Relaxed structures: HfTiO4

In HfTiO4, every Ti atom was replaced by Zr or Sn. Each began in the structure of HfTiO4, and the atoms and the lattice relaxed within its symmetry.

HfTiO4 (P4/nbm), unstable to distortion according to a learned potential, relaxed in r2SCAN (VASP):
{"group": "P4/nbm", "origin": 2, "cell": {"a": 5.045, "c": 4.866}, "sites": [["Hf", "2a", 0.25, 0.25, 0], ["O", "8m", 0.0549, 0.5549, 0.2437], ["Ti", "2d", 0.25, 0.75, 0.5]]}

HfZrO4 (P4/nbm), unstable to distortion according to a learned potential, relaxed in r2SCAN (VASP):
{"group": "P4/nbm", "origin": 2, "cell": {"a": 5.095, "c": 5.071}, "sites": [["Hf", "2a", 0.25, 0.25, 0], ["O", "8m", 0.0295, 0.5295, 0.2423], ["Zr", "2d", 0.25, 0.75, 0.5]]}

HfZrO4 (P4/nbm), unstable to distortion according to a learned potential, relaxed in PBEsol (VASP):
{"group": "P4/nbm", "origin": 2, "cell": {"a": 5.074, "c": 5.053}, "sites": [["Hf", "2a", 0.25, 0.25, 0], ["O", "8m", 0.0278, 0.5278, 0.243], ["Zr", "2d", 0.25, 0.75, 0.5]]}

HfSnO4 (P4/nbm), unstable to distortion according to a learned potential, relaxed in r2SCAN (VASP):
{"group": "P4/nbm", "origin": 2, "cell": {"a": 5.141, "c": 5.024}, "sites": [["Hf", "2a", 0.25, 0.25, 0], ["O", "8m", 0.0438, 0.5438, 0.2373], ["Sn", "2d", 0.25, 0.75, 0.5]]}

HfSnO4 (P4/nbm), unstable to distortion according to a learned potential, relaxed in PBEsol (VASP):
{"group": "P4/nbm", "origin": 2, "cell": {"a": 5.135, "c": 5.019}, "sites": [["Hf", "2a", 0.25, 0.25, 0], ["O", "8m", 0.0429, 0.5429, 0.2365], ["Sn", "2d", 0.25, 0.75, 0.5]]}

HfZrO4 (P4/nbm), held on the lattice of HfTiO4, relaxed in r2SCAN (VASP):
{"group": "P4/nbm", "origin": 2, "cell": {"a": 5.045, "c": 4.866}, "sites": [["Hf", "2a", 0.25, 0.25, 0], ["O", "8m", 0.0231, 0.5231, 0.2444], ["Zr", "2d", 0.25, 0.75, 0.5]]}

HfZrO4 (P4/nbm), held on the lattice of HfTiO4, relaxed in PBEsol (VASP):
{"group": "P4/nbm", "origin": 2, "cell": {"a": 5.028, "c": 4.854}, "sites": [["Hf", "2a", 0.25, 0.25, 0], ["O", "8m", 0.0212, 0.5212, 0.2452], ["Zr", "2d", 0.25, 0.75, 0.5]]}
